Relaxed structures: CsClF6

Films of CsClF6 with (11-20) faces were cut to different thicknesses. Each has the bulk's composition, and bare surfaces. Indices refer to the conventional cell of the ordered crystal (R-3m). The in-plane lattice was held at the bulk's, and all atoms relaxed.

The (11-20) surface of CsClF6 (R-3m), 5.7 Å film, relaxed in r2SCAN (VASP):
16
Lattice="8.2678 0.0304 0 -0.4724 5.9848 0 0 0 18.4015" pbc="T T F"
F 0.914 2.543 6.385
F 6.882 3.472 6.385
F 7.359 1.365 7.602
Cl -0.236 2.992 7.611
F 0.437 4.651 7.602
Cs 3.898 3.008 8.096
F 0.993 2.52 8.935
F 6.802 3.495 8.935
F 2.904 0.487 9.466
F 4.891 5.528 9.466
Cs 0 0 10.306
Cl 4.134 0.015 10.791
F 4.807 1.673 10.799
F 2.988 4.342 10.799
F 2.984 0.464 12.016
F 4.811 5.551 12.016

The (11-20) surface of CsClF6 (R-3m), 5.7 Å film, relaxed in PBEsol (GPAW):
16
Lattice="8.3459 -0.0396 0 -0.5279 6.0723 0 0 0 18.4015" pbc="T T F"
F 0.895 2.581 6.437
F 6.923 3.451 6.437
F 7.402 1.339 7.67
Cl -0.264 3.036 7.662
F 0.416 4.693 7.67
Cs 3.909 3.016 8.145
F 0.957 2.554 8.975
F 6.861 3.478 8.975
F 2.952 0.462 9.426
F 4.866 5.571 9.426
Cs 0 0 10.256
Cl 4.173 -0.02 10.739
F 4.853 1.637 10.731
F 2.965 4.395 10.731
F 3.014 0.435 11.965
F 4.804 5.598 11.965

The (11-20) surface of CsClF6 (R-3m), 8.6 Å film, relaxed in r2SCAN (VASP):
24
Lattice="8.2678 0.0304 0 -0.4724 5.9848 0 0 0 21.2568" pbc="T T F"
F 0.932 2.53 6.479
F 6.863 3.485 6.479
F 7.343 1.371 7.731
Cl -0.236 2.992 7.724
F 0.453 4.644 7.731
Cs 3.898 3.008 7.871
F 0.988 2.51 9.014
F 6.808 3.505 9.014
F 2.931 0.385 9.347
F 4.864 5.63 9.347
Cs 0 0 10.628
Cl 4.134 0.015 10.628
F 4.675 1.733 10.628
F 3.121 4.282 10.628
F 2.931 0.385 11.91
F 4.864 5.63 11.91
F 0.988 2.51 12.243
F 6.808 3.505 12.243
Cs 3.898 3.008 13.386
F 7.343 1.371 13.526
Cl -0.236 2.992 13.533
F 0.453 4.644 13.526
F 0.932 2.53 14.778
F 6.863 3.485 14.778

The (11-20) surface of CsClF6 (R-3m), 8.6 Å film, relaxed in PBEsol (GPAW):
24
Lattice="8.3459 -0.0396 0 -0.5279 6.0723 0 0 0 21.2568" pbc="T T F"
F 0.93 2.618 6.479
F 6.888 3.415 6.479
F 7.461 1.322 7.739
Cl -0.264 3.036 7.725
F 0.357 4.711 7.739
Cs 3.909 3.016 7.915
F 0.969 2.589 9.014
F 6.849 3.444 9.014
F 2.968 0.35 9.349
F 4.85 5.682 9.349
Cs 0 0 10.628
Cl 4.173 -0.02 10.628
F 4.706 1.701 10.628
F 3.112 4.332 10.628
F 2.968 0.35 11.908
F 4.85 5.682 11.908
F 0.969 2.589 12.243
F 6.849 3.444 12.243
Cs 3.909 3.016 13.342
F 7.461 1.322 13.517
Cl -0.264 3.036 13.532
F 0.357 4.711 13.517
F 0.93 2.618 14.778
F 6.888 3.415 14.778

The (11-20) surface of CsClF6 (R-3m), 11.4 Å film, relaxed in r2SCAN (VASP):
32
Lattice="8.2678 0.0304 0 -0.4724 5.9848 0 0 0 24.1121" pbc="T T F"
F 0.917 2.534 6.383
F 6.878 3.481 6.383
F 7.345 1.371 7.616
Cl -0.236 2.992 7.619
F 0.451 4.644 7.616
Cs 3.898 3.008 7.963
F 0.997 2.508 8.923
F 6.798 3.507 8.923
F 2.919 0.407 9.398
F 4.876 5.608 9.398
Cs 0 0 10.436
Cl 4.134 0.015 10.702
F 4.697 1.724 10.717
F 3.099 4.291 10.717
F 2.942 0.397 11.956
F 4.853 5.618 11.956
F 0.956 2.61 12.156
F 6.84 3.405 12.156
F 7.469 1.314 13.395
Cl -0.236 2.992 13.41
F 0.327 4.701 13.395
Cs 3.898 3.008 13.677
F 0.979 2.6 14.715
F 6.817 3.415 14.715
F 2.901 0.499 15.189
F 4.895 5.516 15.189
Cs 0 0 16.149
Cl 4.134 0.015 16.493
F 4.821 1.667 16.496
F 2.975 4.348 16.496
F 2.98 0.473 17.729
F 4.815 5.542 17.729

The (11-20) surface of CsClF6 (R-3m), 11.4 Å film, relaxed in PBEsol (GPAW):
32
Lattice="8.3459 -0.0396 0 -0.5279 6.0723 0 0 0 24.1121" pbc="T T F"
F 0.907 2.6 6.365
F 6.911 3.433 6.365
F 7.43 1.331 7.606
Cl -0.264 3.036 7.6
F 0.388 4.701 7.606
Cs 3.909 3.016 8.013
F 0.968 2.566 8.902
F 6.85 3.467 8.902
F 2.961 0.392 9.379
F 4.857 5.64 9.379
Cs 0 0 10.361
Cl 4.173 -0.02 10.681
F 4.754 1.681 10.694
F 3.064 4.352 10.694
F 2.985 0.383 11.931
F 4.833 5.649 11.931
F 0.924 2.633 12.181
F 6.894 3.4 12.181
F 7.501 1.296 13.419
Cl -0.264 3.036 13.431
F 0.317 4.737 13.419
Cs 3.909 3.016 13.751
F 0.948 2.624 14.733
F 6.87 3.409 14.733
F 2.941 0.451 15.21
F 4.877 5.582 15.21
Cs 0 0 16.099
Cl 4.173 -0.02 16.513
F 4.825 1.645 16.506
F 2.993 4.387 16.506
F 3.002 0.416 17.747
F 4.816 5.616 17.747

The (11-20) surface of CsClF6 (R-3m), 14.3 Å film, relaxed in r2SCAN (VASP):
40
Lattice="8.2678 0.0304 0 -0.4724 5.9848 0 0 0 26.9675" pbc="T T F"
F 0.923 2.53 6.401
F 6.872 3.485 6.401
F 7.341 1.372 7.644
Cl -0.236 2.992 7.642
F 0.455 4.643 7.644
Cs 3.898 3.008 7.867
F 0.992 2.506 8.939
F 6.803 3.509 8.939
F 2.922 0.386 9.316
F 4.873 5.629 9.316
Cs 0 0 10.507
Cl 4.134 0.015 10.61
F 4.673 1.732 10.617
F 3.123 4.283 10.617
F 2.931 0.382 11.876
F 4.864 5.633 11.876
F 0.972 2.596 12.209
F 6.823 3.419 12.209
F 7.46 1.319 13.484
Cl -0.236 2.992 13.484
Cs 3.898 3.008 13.484
F 0.336 4.696 13.484
F 0.972 2.596 14.759
F 6.823 3.419 14.759
F 2.931 0.382 15.092
F 4.864 5.633 15.092
Cl 4.134 0.015 16.357
F 4.673 1.732 16.35
F 3.123 4.283 16.35
Cs 0 0 16.461
F 2.922 0.386 17.652
F 4.873 5.629 17.652
F 0.992 2.506 18.029
F 6.803 3.509 18.029
Cs 3.898 3.008 19.101
F 7.341 1.372 19.324
Cl -0.236 2.992 19.325
F 0.455 4.643 19.324
F 0.923 2.53 20.566
F 6.872 3.485 20.566

The (11-20) surface of CsClF6 (R-3m), 14.3 Å film, relaxed in PBEsol (GPAW):
40
Lattice="8.3459 -0.0396 0 -0.5279 6.0723 0 0 0 26.9675" pbc="T T F"
F 0.914 2.602 6.371
F 6.904 3.431 6.371
F 7.435 1.331 7.619
Cl -0.264 3.036 7.61
F 0.383 4.702 7.619
Cs 3.909 3.016 7.919
F 0.967 2.571 8.908
F 6.851 3.461 8.908
F 2.96 0.355 9.312
F 4.859 5.677 9.312
Cs 0 0 10.443
Cl 4.173 -0.02 10.606
F 4.708 1.698 10.616
F 3.11 4.335 10.616
F 2.97 0.349 11.866
F 4.848 5.684 11.866
F 0.937 2.606 12.211
F 6.881 3.427 12.211
F 7.474 1.31 13.484
Cl -0.264 3.036 13.484
Cs 3.909 3.016 13.484
F 0.344 4.722 13.484
F 0.937 2.606 14.757
F 6.881 3.427 14.757
F 2.97 0.349 15.101
F 4.848 5.684 15.101
Cl 4.173 -0.02 16.362
F 4.708 1.698 16.352
F 3.11 4.335 16.352
Cs 0 0 16.525
F 2.96 0.355 17.655
F 4.859 5.677 17.655
F 0.967 2.571 18.059
F 6.851 3.461 18.059
Cs 3.909 3.016 19.048
F 7.435 1.331 19.349
F 0.383 4.702 19.349
Cl -0.264 3.036 19.357
F 0.914 2.602 20.597
F 6.904 3.431 20.597
